Relaxed structures: Sb3Se4

One point defect at a time was put into a sheet of Sb3Se4: Se vacancy (6-fold site); Sb vacancy (site 1 of 2). The perfect cell has 28 atoms. Its lattice was held, and the atoms relaxed.

A sheet of Sb3Se4, relaxed in PBEsol (VASP):
28
Lattice="8.288 0 0 -4.144 7.2386 0 0 0 23.1767" pbc="T T F"
Se 0 0.02 6.7
Se 4.144 0.02 6.7
Se -2.072 3.639 6.7
Se 2.072 3.639 6.7
Sb 0 2.435 8.084
Sb 4.144 2.435 8.084
Sb -2.072 6.055 8.084
Sb 2.072 6.055 8.084
Se 2.072 1.212 9.973
Se 6.216 1.212 9.973
Se 0 4.831 9.973
Se 4.144 4.831 9.973
Sb 0 0 11.588
Sb 4.144 0 11.588
Sb -2.072 3.619 11.588
Sb 2.072 3.619 11.588
Se 0 2.407 13.204
Se 4.144 2.407 13.204
Se -2.072 6.027 13.204
Se 2.072 6.027 13.204
Sb 2.072 1.184 15.093
Sb 6.216 1.184 15.093
Sb 0 4.803 15.093
Sb 4.144 4.803 15.093
Se 2.072 3.6 16.477
Se 6.216 3.6 16.477
Se 0 7.219 16.477
Se 4.144 7.219 16.477

A neutral Se vacancy (6-fold site) in a sheet of Sb3Se4, 28-atom cell, relaxed in PBEsol (VASP):
27
Lattice="8.288 0 0 -4.144 7.2386 0 0 0 23.1767" pbc="T T F"
Se 0 0.052 6.532
Se -1.97 3.599 6.583
Se 1.97 3.599 6.583
Se 0 7.093 6.589
Sb 0 2.388 7.937
Sb -2.06 5.987 8.016
Sb 2.06 5.987 8.016
Sb 4.144 2.374 8.178
Se 4.144 4.715 9.745
Se 2.176 1.157 9.882
Se 6.112 1.157 9.882
Se 0 4.846 9.866
Sb 0 7.179 11.403
Sb 2.087 3.582 11.615
Sb 6.201 3.582 11.615
Sb 0 2.12 13.042
Se 4.144 2.374 13.195
Se -2.022 5.865 13.2
Se 2.022 5.865 13.2
Sb 0 4.562 14.793
Sb 4.144 4.695 15.032
Sb 2.108 1.078 15.169
Sb 6.18 1.078 15.169
Se 2.126 3.447 16.461
Se 6.162 3.447 16.461
Se 0 7.2 16.537
Se 4.144 7.135 16.552

A neutral Sb vacancy (site 1 of 2) in a sheet of Sb3Se4, 28-atom cell, relaxed in PBEsol (VASP):
27
Lattice="8.288 0 0 -4.144 7.2386 0 0 0 23.1767" pbc="T T F"
Se 4.16 0.009 6.621
Se 8.272 0.009 6.621
Se -2.072 3.638 6.6
Se 2.072 3.665 6.618
Sb 2.072 6.051 8.03
Sb -0.017 2.445 8.063
Sb 4.161 2.445 8.063
Sb -2.072 6.032 8.067
Se 2.072 1.213 9.89
Se 6.216 1.246 9.873
Se -0.021 4.818 9.875
Se 4.165 4.818 9.875
Sb 0.039 0.024 11.633
Sb 4.105 0.024 11.633
Sb -2.072 3.618 11.568
Sb 2.072 3.573 11.638
Se 0.032 2.388 13.115
Se 4.112 2.388 13.115
Se -2.072 6.069 13.112
Se 2.072 6.03 13.174
Sb 6.216 1.047 15.309
Sb 0.11 4.881 15.306
Sb 4.034 4.881 15.306
Se 0.045 7.186 16.546
Se 4.099 7.186 16.546
Se 6.216 3.607 16.571
Se 2.072 3.678 16.553
